Computed properties of WPt2Ni (Pmmm)

The starting structure is a calculated one from the Alexandria database (agm003192827).

r2SCAN: meta-GGA DFT (our DFT code), gave the structure
HSE06: hybrid DFT (our DFT code), relaxed for itself

Computing times, on virtual CPUs of a shared AMD EPYC server
Method | k-points | One run
r2SCAN (our DFT code) | 13×9×7 | 57 s on 1 CPU
r2SCAN (VASP) | 13×9×7 | not given
r2SCAN (our DFT code, second run) | 13×9×7 | 34 s on 1 CPU
HSE06 (our DFT code) | 11×7×6 | 69 s on 2 CPUs
HSEsol+SOC (our DFT code) | 11×7×6 | 2 min on 8 CPUs
PBEsol+DMFT (w2dynamics) | 16×10×8 | not given
One run is the wall time to compute the 4-atom cell from scratch, at fixed geometry with those k-points, plus any analysis of its bands, orbitals and charges, which differs between methods. DMFT's k-points and times are for primitive cells, which can have fewer atoms, and one run covers its bands and all the iterations of its loop.

The properties listed below are for a state with no moment on Ni. The plasma energy is the unscreened one, from the bands' slopes on the Fermi surface, which was sampled on a fine grid of its own, and not on the k-mesh. It is not the plasmon's energy, which is shifted by transitions between bands. Among metals that have been measured, Drude fits to optical data mostly come within 10% of such values for simple and noble metals. They are up to about 40% lower for transition metals and their compounds, and lower still for strongly correlated ones. The mean over directions is a root mean square. Spin-orbit coupling can matter with Pt and W: in tests on metals with 5d elements, it lowered the plasma energy by 5% typically and 17% at most. The product ρλ of resistivity and mean free path follows from the Fermi surface alone, which was sampled on a fine grid of its own, and not on the k-mesh. It assumes one mean free path λ for all electrons, and gives neither ρ nor λ by itself. The smaller it is, the less resistivity a thin film's or wire's surfaces add. As a guide to real films it is rough: among metals that have been measured, fits to resistivity against thickness match it for some, and are larger for most, at times tenfold. The mean over directions is a harmonic one. Spin-orbit coupling can matter with Pt and W: in tests on W and Pt, it raised ρλ by 10 to 25%. HSE06 tends to make a metal's bands too wide and its moments too large, so a GGA is often nearer to measurement.

Method | Formation energy (eV/atom) | Volume per atom (Å³) | Drude plasma energy (mean over directions), in eV | Resistivity times mean free path, ρλ (mean over directions), in 10⁻¹⁶ Ω m²
r2SCAN | −0.216 | 14.13 | 6.08 | 7.63
HSE06 | −0.218 | 14.00 | n/a | n/a

It has no band gap in r2SCAN, and the states at the Fermi level are mainly W d, Ni d and Pt d. It has none in HSE06 or HSEsol+SOC either. Dynamical mean-field theory (PBEsol+DMFT in w2dynamics; U = 8.5 eV and J = 0.93 eV on Ni d) describes the paramagnet at 600 K. Such results depend on U and J. The paramagnet is a Fermi liquid. It has a mass enhancement of 1.2 and no large unscreened d moment.

At 0 K, PBEsol in our DFT code finds no imaginary vibration in a supercell of 160 atoms.

The crystal is orthorhombic (Pmmm). Its primitive cell in JSON:
{"lattice_angstrom": [[2.7314, 0.0, 0.0], [0.0, 3.8737, 0.0], [0.0, 0.0, 5.3428]], "species": ["Ni", "W", "Pt", "Pt"], "fractional": [[0.0, 0.0, 0.5], [0.0, 0.0, 0.0], [0.5, 0.5, 0.2537], [0.5, 0.5, 0.7463]]}